Relaxed structures: Cs2LiAsI6

Biaxial strain was applied to Cs2LiAsI6 in the (001) plane. Positive strain is tensile. Indices refer to the conventional cell of the ordered crystal (P4/mmm). The atoms and the rest of the lattice relaxed, so that the only stress is the imposed one.

Cs2LiAsI6 (P4/mmm), unstable to distortion according to a learned potential, relaxed in PBEsol (GPAW):
{"group": "P4/mmm", "cell": {"a": 5.704, "c": 11.958}, "sites": [["As", "1d", 0.5, 0.5, 0.5], ["Cs", "2g", 0, 0, 0.2204], ["I", "2e", 0, 0.5, 0.5], ["I", "2f", 0, 0.5, 0], ["I", "2h", 0.5, 0.5, 0.2644], ["Li", "1c", 0.5, 0.5, 0]]}

Cs2LiAsI6 (P4/mmm), +1% biaxial strain in the (001) plane, relaxed in PBEsol (GPAW):
{"group": "P4/mmm", "cell": {"a": 5.761, "c": 11.866}, "sites": [["As", "1d", 0.5, 0.5, 0.5], ["Cs", "2g", 0, 0, 0.2203], ["I", "2e", 0, 0.5, 0.5], ["I", "2f", 0, 0.5, 0], ["I", "2h", 0.5, 0.5, 0.2634], ["Li", "1c", 0.5, 0.5, 0]]}

Cs2LiAsI6 (P4/mmm), +2% biaxial strain in the (001) plane, relaxed in PBEsol (GPAW):
{"group": "P4/mmm", "cell": {"a": 5.818, "c": 11.776}, "sites": [["As", "1d", 0.5, 0.5, 0.5], ["Cs", "2g", 0, 0, 0.2199], ["I", "2e", 0, 0.5, 0.5], ["I", "2f", 0, 0.5, 0], ["I", "2h", 0.5, 0.5, 0.2624], ["Li", "1c", 0.5, 0.5, 0]]}

Cs2LiAsI6 (P4/mmm), +3% biaxial strain in the (001) plane, relaxed in PBEsol (GPAW):
{"group": "P4/mmm", "cell": {"a": 5.875, "c": 11.684}, "sites": [["As", "1d", 0.5, 0.5, 0.5], ["Cs", "2g", 0, 0, 0.2196], ["I", "2e", 0, 0.5, 0.5], ["I", "2f", 0, 0.5, 0], ["I", "2h", 0.5, 0.5, 0.2613], ["Li", "1c", 0.5, 0.5, 0]]}

Cs2LiAsI6 (P4/mmm), +3% biaxial strain in the (001) plane, other dimensions held, relaxed in PBEsol (GPAW):
{"group": "P4/mmm", "cell": {"a": 5.875, "c": 11.962}, "sites": [["As", "1d", 0.5, 0.5, 0.5], ["Cs", "2g", 0, 0, 0.2162], ["I", "2e", 0, 0.5, 0.5], ["I", "2f", 0, 0.5, 0], ["I", "2h", 0.5, 0.5, 0.2654], ["Li", "1c", 0.5, 0.5, 0]]}
